Relaxed structures: H2PbAlO2F3

One point defect at a time was put into H2PbAlO2F3: F vacancy (next to 1 Al); Pb vacancy; F interstitial. The perfect cell has 36 atoms. Its lattice was held, and the atoms relaxed.

H2PbAlO2F3 (P-1), relaxed in HSE06:
{"group": "P-1", "cell": {"a": 5.045, "b": 6.404, "c": 6.852, "alpha": 104.71, "beta": 90.67, "gamma": 107.25}, "sites": [["Al", "2i", 0.1605, 0.1871, 0.6722], ["F", "2i", 0.1781, 0.4789, 0.7648], ["F", "2i", 0.4249, 0.2089, 0.8636], ["F", "2i", 0.4367, 0.2587, 0.5101], ["H", "2i", 0.2699, 0.8224, 0.5293], ["H", "2i", 0.2705, 0.8574, 0.1448], ["O", "2i", 0.0998, 0.8986, 0.1426], ["O", "2i", 0.1033, 0.8687, 0.553], ["Pb", "2i", 0.1985, 0.3029, 0.1922]]}

H2PbAlO2F3 (P-1), relaxed in PBEsol:
{"group": "P-1", "cell": {"a": 4.98, "b": 6.323, "c": 6.832, "alpha": 104.81, "beta": 90.43, "gamma": 107.74}, "sites": [["Al", "2i", 0.1613, 0.1888, 0.6725], ["F", "2i", 0.1874, 0.4885, 0.7666], ["F", "2i", 0.4339, 0.2137, 0.8646], ["F", "2i", 0.4464, 0.2623, 0.5092], ["H", "2i", 0.276, 0.8175, 0.5292], ["H", "2i", 0.2776, 0.8544, 0.1419], ["O", "2i", 0.1008, 0.8965, 0.1405], ["O", "2i", 0.1036, 0.8659, 0.5531], ["Pb", "2i", 0.1996, 0.3076, 0.1922]]}

H2PbAlO2F3 (P-1), relaxed in r2SCAN:
{"group": "P-1", "cell": {"a": 5.05, "b": 6.27, "c": 6.822, "alpha": 104.65, "beta": 90.52, "gamma": 107.7}, "sites": [["Al", "2i", 0.1614, 0.1885, 0.6726], ["F", "2i", 0.1919, 0.49, 0.769], ["F", "2i", 0.4251, 0.2072, 0.8633], ["F", "2i", 0.4386, 0.2604, 0.5088], ["H", "2i", 0.268, 0.8169, 0.5293], ["H", "2i", 0.2718, 0.8572, 0.1438], ["O", "2i", 0.0998, 0.8972, 0.1423], ["O", "2i", 0.1002, 0.8631, 0.5515], ["Pb", "2i", 0.2033, 0.3119, 0.1922]]}

A neutral F vacancy (next to 1 Al) in H2PbAlO2F3 (P-1), 36-atom cell, spin-polarized, relaxed in HSE06:
35
Lattice="3.1451 6.1168 0.0051 1.9799 -4.2645 -6.6009 -4.9647 1.8507 -6.5968" pbc="T T T"
Pb -2.618 -0.894 -12
Al -0.345 1.924 -11.034
O -0.636 3.669 -10.191
H -1.569 3.883 -10.018
F -1.573 1.218 -9.904
F -1.393 -1.681 -9.725
H 1.857 1.552 -9.727
O 0.927 1.819 -9.572
Al 0.607 3.447 -8.8
F 1.888 -0.92 -8.177
Pb -0.353 0.307 -7.828
H 0.397 -3.213 -7.551
H -1.53 3.057 -7.599
O 1.348 -3.386 -7.52
O -0.584 2.835 -7.547
F -3.198 3.42 -7.512
F 1.821 3.435 -7.494
F -1.696 0.37 -5.715
H 1.686 0.739 -5.651
O 0.746 1.001 -5.664
F 3.324 0.295 -5.628
H -0.21 6.841 -5.592
O -1.152 7.082 -5.61
Pb 0.487 3.378 -5.288
F 0.06 -1.483 -5.118
F -1.852 4.577 -5.042
Al -0.417 0.115 -4.45
O -0.754 1.831 -3.65
H -1.672 2.091 -3.483
F 1.458 5.46 -3.435
F 1.738 2.501 -3.233
H 1.734 -0.185 -3.144
O 0.801 0.045 -2.988
Al 0.465 1.759 -2.168
Pb 2.975 4.494 -1.275

A neutral F vacancy (next to 1 Al) in H2PbAlO2F3 (P-1), 36-atom cell, spin-polarized, relaxed in PBEsol:
35
Lattice="3.0791 6.0094 -0.0067 1.9665 -4.1917 -6.568 -4.9147 1.8595 -6.5848" pbc="T T T"
Pb -2.581 -0.809 -11.936
Al -0.353 1.926 -11.017
O -0.659 3.67 -10.186
H -1.613 3.905 -10.012
F -1.621 1.215 -9.909
F -1.307 -1.631 -9.735
H 1.841 1.527 -9.698
O 0.888 1.804 -9.554
Al 0.574 3.45 -8.775
F 1.917 -0.851 -8.103
Pb -0.381 0.315 -7.809
H -1.574 3.049 -7.552
O 1.316 -3.334 -7.483
O -0.609 2.805 -7.518
H 3.429 2.887 -7.513
F -3.143 3.4 -7.482
F 1.826 3.387 -7.48
F -1.719 0.349 -5.677
F 3.262 0.282 -5.657
H 1.696 0.713 -5.658
O 0.736 0.979 -5.651
H -0.192 6.746 -5.618
O -1.154 6.996 -5.636
Pb 0.464 3.361 -5.295
F 0.027 -1.511 -5.085
F -1.878 4.484 -5.065
Al -0.412 0.114 -4.424
O -0.751 1.832 -3.634
H -1.691 2.1 -3.469
F 1.387 5.355 -3.386
F 1.754 2.482 -3.222
H 1.757 -0.214 -3.124
O 0.803 0.026 -2.964
Al 0.46 1.742 -2.154
Pb 2.851 4.44 -1.273

A neutral F vacancy (next to 1 Al) in H2PbAlO2F3 (P-1), 36-atom cell, spin-polarized, relaxed in r2SCAN:
35
Lattice="3.1456 5.9724 -0.0036 1.9758 -4.1522 -6.5637 -4.9794 1.8235 -6.581" pbc="T T T"
Pb -2.628 -0.79 -11.941
Al -0.359 1.9 -11.004
O -0.654 3.639 -10.166
H -1.594 3.85 -10.003
F -1.603 1.201 -9.886
F -1.388 -1.624 -9.724
H 1.832 1.513 -9.678
O 0.896 1.774 -9.543
Al 0.582 3.417 -8.766
F 1.929 -0.832 -8.087
Pb -0.382 0.276 -7.802
H -1.553 2.992 -7.558
O 1.337 -3.307 -7.486
O -0.603 2.775 -7.519
H 3.526 2.828 -7.521
F -3.209 3.338 -7.488
F 1.819 3.365 -7.478
F -1.71 0.386 -5.675
F 3.335 0.313 -5.63
H 1.689 0.727 -5.645
O 0.745 0.978 -5.642
H -0.201 6.704 -5.575
O -1.15 6.928 -5.608
Pb 0.489 3.36 -5.277
F 0.003 -1.497 -5.107
F -1.9 4.429 -5.064
Al -0.422 0.116 -4.426
O -0.749 1.83 -3.624
H -1.676 2.084 -3.475
F 1.458 5.333 -3.394
F 1.743 2.468 -3.221
H 1.744 -0.193 -3.14
O 0.805 0.023 -2.982
Al 0.467 1.734 -2.152
Pb 2.979 4.357 -1.273

A neutral F interstitial in H2PbAlO2F3 (P-1), 36-atom cell, spin-polarized, relaxed in HSE06:
37
Lattice="3.1451 6.1168 0.0051 1.9799 -4.2645 -6.6009 -4.9647 1.8507 -6.5968" pbc="T T T"
Pb -2.198 -1.166 -12.028
Al -0.417 2.034 -11.018
O -0.57 3.791 -10.327
F -1.652 1.352 -9.918
F -1.314 -1.65 -9.837
H 1.79 1.639 -9.752
O 0.881 1.944 -9.61
Al 0.592 3.647 -8.772
F 1.853 -0.835 -8.29
F 0.05 5.251 -8.161
Pb -0.404 0.337 -7.83
O -0.591 2.765 -7.663
H -1.524 3.021 -7.633
F -3.181 3.727 -7.564
F 1.867 3.444 -7.529
O 1.425 -3.291 -7.364
H 0.499 -3.003 -7.252
F 3.317 0.502 -5.702
H 1.629 0.752 -5.652
O 0.667 0.912 -5.651
F -2.169 2.314 -5.681
O -1.12 6.976 -5.681
F -1.607 -0.209 -5.646
H -0.19 6.687 -5.634
Pb 0.138 3.239 -5.358
F -2.084 4.687 -5.045
F 0.452 -1.591 -4.806
Al -0.34 -0.065 -4.37
H 3.493 2.301 -3.672
O -0.776 1.671 -3.578
H -1.699 1.947 -3.489
F 1.69 2.528 -3.333
F 1.537 5.36 -3.256
H 1.755 -0.192 -2.991
O 0.827 0.054 -2.814
Al 0.472 1.824 -2.205
Pb 2.711 4.534 -1.304

A neutral F interstitial in H2PbAlO2F3 (P-1), 36-atom cell, spin-polarized, relaxed in PBEsol:
37
Lattice="3.0791 6.0094 -0.0067 1.9665 -4.1917 -6.568 -4.9147 1.8595 -6.5848" pbc="T T T"
Pb -2.203 -1.009 -11.959
Al -0.409 2.035 -10.979
O -0.607 3.774 -10.263
F -1.662 1.308 -9.894
F -1.232 -1.579 -9.763
H 1.8 1.604 -9.706
H -3.148 1.632 -9.591
O 0.872 1.924 -9.565
Al 0.574 3.627 -8.735
F 1.853 -0.768 -8.246
F 0.066 5.255 -8.122
Pb -0.407 0.327 -7.815
O -0.618 2.763 -7.629
H -1.571 3.023 -7.576
F -3.127 3.697 -7.556
F 1.852 3.411 -7.467
O 1.37 -3.24 -7.385
H 0.416 -2.954 -7.306
F 3.233 0.446 -5.671
O 0.662 0.899 -5.651
F -2.136 2.267 -5.668
H -0.188 6.651 -5.656
O -1.151 6.899 -5.695
F -1.636 -0.226 -5.65
H 1.645 0.73 -5.649
Pb 0.11 3.205 -5.348
F -2.042 4.602 -5.04
F 0.423 -1.608 -4.828
Al -0.356 -0.064 -4.371
O -0.783 1.674 -3.583
H 3.375 2.257 -3.606
H -1.724 1.971 -3.499
F 1.701 2.497 -3.342
F 1.432 5.264 -3.269
O 0.818 0.031 -2.83
Al 0.458 1.798 -2.202
Pb 2.664 4.488 -1.291

A neutral F interstitial in H2PbAlO2F3 (P-1), 36-atom cell, spin-polarized, relaxed in r2SCAN:
37
Lattice="3.1456 5.9724 -0.0036 1.9758 -4.1522 -6.5637 -4.9794 1.8235 -6.581" pbc="T T T"
Pb -2.192 -1.031 -11.963
Al -0.432 2.027 -10.976
O -0.585 3.76 -10.261
F -1.671 1.312 -9.896
F -1.299 -1.578 -9.775
H 1.777 1.591 -9.714
O 0.865 1.899 -9.578
Al 0.584 3.598 -8.731
F 1.893 -0.744 -8.231
F 0.09 5.215 -8.107
Pb -0.42 0.305 -7.8
O -0.611 2.734 -7.631
H -1.551 2.97 -7.599
F -3.19 3.627 -7.553
F 1.853 3.363 -7.481
O 1.399 -3.2 -7.355
H 0.468 -2.922 -7.238
F 3.306 0.515 -5.669
F -2.164 2.231 -5.666
O -1.138 6.833 -5.678
F -1.618 -0.238 -5.637
H 1.627 0.745 -5.635
O 0.661 0.893 -5.632
H -0.2 6.562 -5.639
Pb 0.134 3.215 -5.338
F -2.105 4.57 -5.07
F 0.42 -1.613 -4.818
Al -0.353 -0.076 -4.361
O -0.783 1.658 -3.568
H 3.495 2.31 -3.645
H -1.713 1.925 -3.486
F 1.693 2.471 -3.335
F 1.515 5.221 -3.258
H 1.748 -0.229 -2.984
O 0.816 0.021 -2.82
Al 0.466 1.788 -2.201
Pb 2.699 4.425 -1.29
